Crystal record: GdZnAsO (R-3m)

GdZnAsO was modelled from YZnAsO (R-3m) by replacing Y by La, then replacing La by Gd.

Structure relaxed by PBEsol in our DFT code. Also run on that structure: the hybrid HSE06 (our DFT code). Relaxed separately: the machine-learned potential SevenNet-0.

Computing times, on virtual CPUs of a shared AMD EPYC server
Method | k-points | One run
PBEsol (our DFT code) | 11×11×11 | 58 s on 6 CPUs
r2SCAN (VASP) | 11×11×11 | not given
HSE06 (our DFT code) | 10×10×10 | 6.6 min on 16 CPUs
SevenNet-0 | n/a | under 1 s on 1 CPU
One run is the wall time to compute the 8-atom cell from scratch, at fixed geometry with those k-points, plus any analysis of its bands, orbitals and charges, which differs between methods.

PBEsol: Without U the 4f levels lie too near the Fermi level. HSE06: An open 4f shell can settle in one of several states, which need not be the lowest. Bulk GdZnAsO was computed with parallel spins. At its relaxed geometry under PBEsol, the lower of two antiparallel starts ends within 15 meV per magnetic atom, so the true order is left open.

The crystal is trigonal (R-3m). Its primitive cell in extended XYZ format, in Å:
8
Lattice="1.9751 3.421 0 -1.9751 3.421 0 0 -2.2807 10.2772" pbc="T T T"
O 0 0 5.987
O 0 4.561 4.29
Zn 0 0 9.406
Zn 0 4.561 0.871
As 0 2.281 1.722
As 0 2.281 8.555
Gd 0 0 3.738
Gd 0 4.561 6.539

Gd has 4 O at 2.25 to 2.35 Å.

At 0 K, SevenNet-0 finds no imaginary vibration in a supercell of 32 atoms.

Property | Method and value
Band gap (eV) | PBEsol gives 0.06, HSE06 gives 1.41
Formation energy (eV/atom) | PBEsol gives −1.840, SevenNet-0 gives −1.831
Spin moment per atom (μB) | PBEsol gives 1.75, HSE06 gives 1.75
Volume per atom (Å³) | PBEsol gives 17.36, SevenNet-0 gives 18.20
Bulk modulus (GPa) | SevenNet-0 gives 80
Harmonic-mean hole mass (m_e) | HSE06 gives 0.29

The PBEsol gap is so narrow that the bands may be crossed or inverted.

A sample of this composition has been made, with a cell that fits P4/nmm (Lincke et al., 2009).